Relaxed structures: HfZr5TiN7

In HfZr5TiN7, one N atom in 21 (site 2 of 7) was replaced by P or Cl. All runs used one cell of 42 atoms, in which the atoms and the lattice relaxed.

P substituting for N (site 2 of 7) in HfZr5TiN7 (Cm), 1 in 21, relaxed in r2SCAN:
42
Lattice="-0.0001 -5.6033 -0.0001 4.8525 -2.8016 -0.0002 -1.618 0.9342 18.4468" pbc="T T T"
Zr -0.001 -3.735 1.184
Zr 1.619 -6.537 1.311
Zr 3.236 -3.737 1.311
N 3.244 -7.467 2.592
N 1.608 -4.664 2.592
N 0.001 -1.877 2.592
Zr -0.001 -5.593 3.934
Zr 3.245 -5.609 3.935
Zr 1.608 -2.807 3.934
N 0.001 -3.736 5.261
N 3.235 -3.734 5.251
N 1.616 -0.934 5.251
Zr 3.236 -7.47 6.569
Zr 1.616 -4.668 6.568
Zr 0 -1.869 6.569
N 0 -5.603 7.95
N 3.235 -5.603 7.945
N 1.617 -2.802 7.95
Hf 1.62 -6.537 9.209
Hf -0.002 -3.734 9.217
Hf 3.236 -3.738 9.209
N 3.235 -7.468 10.47
N 1.62 -4.671 10.472
N -0.003 -1.869 10.47
Zr 1.619 -2.799 11.843
Zr -0.002 -0.003 11.843
Zr 3.235 -5.603 11.875
N 1.642 -6.523 13.168
N 3.235 -3.764 13.168
N -0.026 -3.721 13.168
Zr 1.54 -4.624 14.488
Zr 3.233 -1.959 14.494
Zr 0.078 -1.82 14.494
N -0.001 -5.601 15.929
N 1.615 -2.802 15.929
P 3.235 -5.603 16.057
Ti 0.217 -3.861 17.186
Ti 3.229 -3.487 17.19
Ti 1.399 -1.053 17.19
N 1.606 -4.663 18.426
N 0.012 -1.861 18.427
N 3.235 -1.881 18.427

P substituting for N (site 2 of 7) in HfZr5TiN7 (Cm), 1 in 21, relaxed in PBEsol:
42
Lattice="0 -5.5624 -0.0001 4.8171 -2.7812 -0.0003 -1.6065 0.9275 18.3066" pbc="T T T"
Zr -0.001 -3.708 1.187
Zr 1.607 -6.489 1.292
Zr 3.212 -3.709 1.292
N 3.217 -7.414 2.571
N 1.599 -4.632 2.572
N 0 -1.861 2.571
Zr -0.001 -5.555 3.899
Zr 3.219 -5.567 3.9
Zr 1.599 -2.785 3.899
N 0 -3.709 5.217
N 3.212 -3.707 5.21
N 1.605 -0.928 5.21
Zr 3.212 -7.416 6.519
Zr 1.604 -4.634 6.519
Zr 0 -1.855 6.52
N 3.211 -5.562 7.874
N 1.605 -2.781 7.878
N 0 0.001 7.878
Hf 1.607 -6.489 9.14
Hf -0.002 -3.707 9.146
Hf 3.212 -3.71 9.14
N 3.211 -7.415 10.404
N 1.607 -4.636 10.405
N -0.002 -1.855 10.404
Zr 3.211 -5.562 11.782
Zr 1.607 -2.779 11.756
Zr -0.001 -0.002 11.756
N 1.628 -6.476 13.072
N -0.024 -3.695 13.072
N 3.211 -3.734 13.072
Zr 1.531 -4.592 14.383
Zr 3.21 -1.94 14.386
Zr 0.074 -1.809 14.386
N -0.001 -5.561 15.811
N 1.604 -2.781 15.811
P 3.212 -5.563 15.947
Ti 0.213 -3.832 17.061
Ti 3.206 -3.464 17.064
Ti 1.391 -1.045 17.064
N 3.211 -7.415 18.274
N 1.606 -4.635 18.274
N -0.001 -1.855 18.274

Cl substituting for N (site 2 of 7) in HfZr5TiN7 (Cm), 1 in 21, relaxed in r2SCAN:
42
Lattice="0.001 -5.6007 -0.0004 4.8519 -2.8012 -0.0008 -1.6196 0.9351 18.4752" pbc="T T T"
Zr 0.001 -3.734 1.188
Zr 1.619 -6.534 1.332
Zr 3.235 -3.735 1.332
N 3.247 -7.463 2.613
N 1.605 -4.66 2.614
N 0.002 -1.879 2.614
Zr 0 -5.594 3.939
Zr 3.241 -5.605 3.933
Zr 1.611 -2.804 3.939
N -0.001 -3.733 5.262
N 3.235 -3.735 5.262
N 1.617 -0.933 5.263
Zr 3.238 -7.466 6.581
Zr 1.615 -4.666 6.581
Zr 0 -1.87 6.582
N 0 -5.597 7.958
N 3.238 -5.603 7.958
N 1.614 -2.802 7.958
Hf 0 -3.733 9.236
Hf 3.234 -3.733 9.218
Hf 1.616 -0.933 9.218
N 3.233 -7.459 10.479
N 1.627 -4.672 10.478
N -0.009 -1.869 10.48
Zr 1.617 -2.799 11.849
Zr -0.001 0 11.85
Zr 3.232 -5.6 11.914
N 1.672 -6.501 13.2
N 3.233 -3.797 13.2
N -0.056 -3.701 13.2
Zr 1.446 -4.568 14.464
Zr 3.233 -2.061 14.462
Zr 0.167 -1.769 14.462
N 1.615 -2.799 15.976
N -0.003 0.001 15.976
Cl 3.233 -5.6 16.05
Ti 0.288 -3.9 17.283
Ti 3.233 -3.399 17.282
Ti 1.326 -1.1 17.282
N 3.233 -7.413 18.398
N 1.662 -4.693 18.399
N -0.049 -1.892 18.399

Cl substituting for N (site 2 of 7) in HfZr5TiN7 (Cm), 1 in 21, relaxed in PBEsol:
42
Lattice="0.0012 -5.5581 -0.0004 4.8152 -2.7801 -0.0007 -1.6071 0.9279 18.3312" pbc="T T T"
Zr 0.001 -3.705 1.189
Zr 1.607 -6.484 1.313
Zr 3.211 -3.707 1.313
N 3.22 -7.408 2.587
N 1.595 -4.626 2.587
N 0.002 -1.862 2.587
Zr 0.001 -5.553 3.903
Zr 3.215 -5.561 3.899
Zr 1.601 -2.781 3.903
N 0 -3.705 5.22
N 3.21 -3.706 5.219
N 1.605 -0.927 5.219
Zr 3.213 -7.41 6.53
Zr 1.603 -4.631 6.53
Zr 0 -1.854 6.531
N 0 -5.555 7.886
N 3.213 -5.56 7.886
N 1.602 -2.78 7.886
Hf 3.21 -3.705 9.148
Hf 1.604 -0.926 9.149
Hf 0 -3.705 9.163
N 3.209 -7.404 10.414
N 1.613 -4.636 10.413
N -0.007 -1.855 10.414
Zr 3.209 -5.557 11.816
Zr 1.605 -2.778 11.764
Zr -0.001 0 11.765
N 1.648 -6.459 13.101
N 3.209 -3.755 13.101
N -0.044 -3.68 13.099
Zr 1.458 -4.547 14.364
Zr 3.209 -2.019 14.362
Zr 0.144 -1.769 14.363
N 1.603 -2.777 15.847
N -0.003 0.001 15.847
Cl 3.209 -5.558 15.958
Ti 0.281 -3.867 17.138
Ti 3.208 -3.379 17.136
Ti 1.32 -1.088 17.136
N 3.209 -7.352 18.247
N 1.654 -4.66 18.248
N -0.052 -1.88 18.248
